Computed properties of MnPt2Co9 (P-3m1)

This crystal was built from MnPt2Ni9 (P-3m1; itself made from PtNi3 by substitution) by replacing Ni by Co.

How was it computed?
We optimised the atoms and lattice with plane-wave PBEsol in VASP, keeping the symmetry. We then ran r2SCAN (VASP) on the result. For comparison we relaxed it with the machine-learned potential SevenNet-l3i5.

Computing times, on virtual CPUs of a shared server
Method | k-points | One run
PBEsol (VASP) | 7×7×5 | 2.2 min on 8 CPUs
r2SCAN (VASP) | 7×7×5 | 6.3 min on 12 CPUs
SevenNet-l3i5 | n/a | under 1 s on 1 CPU
One run is the wall time to compute the 12-atom cell from scratch, at fixed geometry with those k-points, plus any analysis of its bands, orbitals and charges, which differs between methods.

The density of states is a broadened average over interpolated bands, and can be 20% or more from the value at the Fermi level itself. The formation energy's elemental references include antiferromagnetic fcc Mn. The spins were started parallel, and another order may lie lower.

Where are the atoms?
The crystal is trigonal (P-3m1). Its primitive cell in fractional coordinates:
a, b, c = 5.047, 5.047, 6.181 Å; α, β, γ = 90°, 90°, 120°
Mn 0 0 0
Co 0.1637 0.3273 0.329
Co 0 0.5 0
Co 0.5 0.5 0
Co 0.8363 0.6727 0.671
Co 0.6727 0.8363 0.329
Co 0.1637 0.8363 0.329
Co 0.5 0 0
Co 0.3273 0.1637 0.671
Co 0.8363 0.1637 0.671
Pt 0.6667 0.3333 0.3331
Pt 0.3333 0.6667 0.6669

What is known of its stability?
At 0 K, SevenNet-l3i5 finds no imaginary vibration in a supercell of 48 atoms.

What does the calculation predict?
Formation energy (eV/atom): PBEsol gives 0.020, SevenNet-l3i5 gives −0.012
Spin moment per atom (μB): PBEsol gives 1.45, r2SCAN gives 1.75
Volume per atom (Å³): PBEsol gives 11.36, SevenNet-l3i5 gives 11.63
Bulk modulus (GPa): SevenNet-l3i5 gives 184
Density of states within 0.4 eV of E_F (states/eV per atom): PBEsol gives 1.35, r2SCAN gives 0.80

It has no band gap in PBEsol, and the states at the Fermi level are mainly Co d.